Relaxed structures: W

The outermost plane of W on both faces of a (001) film of W was replaced by Ti, Nb or Au. The film has 9 atoms in its cell. They relaxed, at the in-plane lattice that an earlier step gave it.

A (001) film of W, about 14 Å thick, relaxed in LDA (GPAW):
9
Lattice="3.1429 0 0 0 3.1429 0 0 0 25.5668" pbc="T T F"
W 1.571 1.571 6.705
W 0 0 8.077
W 1.571 1.571 9.68
W 0 0 11.226
W 1.571 1.571 12.783
W 0 0 14.34
W 1.571 1.571 15.886
W 0 0 17.49
W 1.571 1.571 18.862

A (001) film of W, about 14 Å thick, with Ti for the outermost W, relaxed in LDA (GPAW):
9
Lattice="3.1429 0 0 0 3.1429 0 0 0 25.2398" pbc="T T F"
Ti 1.571 1.571 6.473
W 0 0 7.932
W 1.571 1.571 9.482
W 0 0 11.078
W 1.571 1.571 12.62
W 0 0 14.161
W 1.571 1.571 15.758
W 0 0 17.308
Ti 1.571 1.571 18.767

A (001) film of W, about 14 Å thick, with Nb for the outermost W, relaxed in LDA (GPAW):
9
Lattice="3.1429 0 0 0 3.1429 0 0 0 25.2398" pbc="T T F"
Nb 1.571 1.571 6.404
W 0 0 7.931
W 1.571 1.571 9.484
W 0 0 11.073
W 1.571 1.571 12.62
W 0 0 14.166
W 1.571 1.571 15.755
W 0 0 17.309
Nb 1.571 1.571 18.836

A (001) film of W, about 14 Å thick, with Au for the outermost W, relaxed in LDA (GPAW):
9
Lattice="3.1429 0 0 0 3.1429 0 0 0 25.2398" pbc="T T F"
Au 1.571 1.571 6.324
W 0 0 8.024
W 1.571 1.571 9.512
W 0 0 11.062
W 1.571 1.571 12.62
W 0 0 14.178
W 1.571 1.571 15.728
W 0 0 17.216
Au 1.571 1.571 18.916
